Relaxed structures: BaPbZrNbO6

In BaPbZrNbO6, every Pb atom was replaced by Sr or Sn. Each began in the structure of BaPbZrNbO6, and the atoms and the lattice relaxed within its symmetry.

BaPbZrNbO6 (P4mm), unstable to distortion according to a learned potential, relaxed in PBE (VASP):
{"group": "P4mm", "cell": {"a": 4.158, "c": 8.329}, "sites": [["Ba", "1a", 0, 0, 0.5322], ["Nb", "1b", 0.5, 0.5, 0.7776], ["O", "1b", 0.5, 0.5, 0.0196], ["O", "1b", 0.5, 0.5, 0.5301], ["O", "2c", 0, 0.5, 0.271], ["O", "2c", 0, 0.5, 0.7768], ["Pb", "1a", 0, 0, 0.0323], ["Zr", "1b", 0.5, 0.5, 0.2726]]}
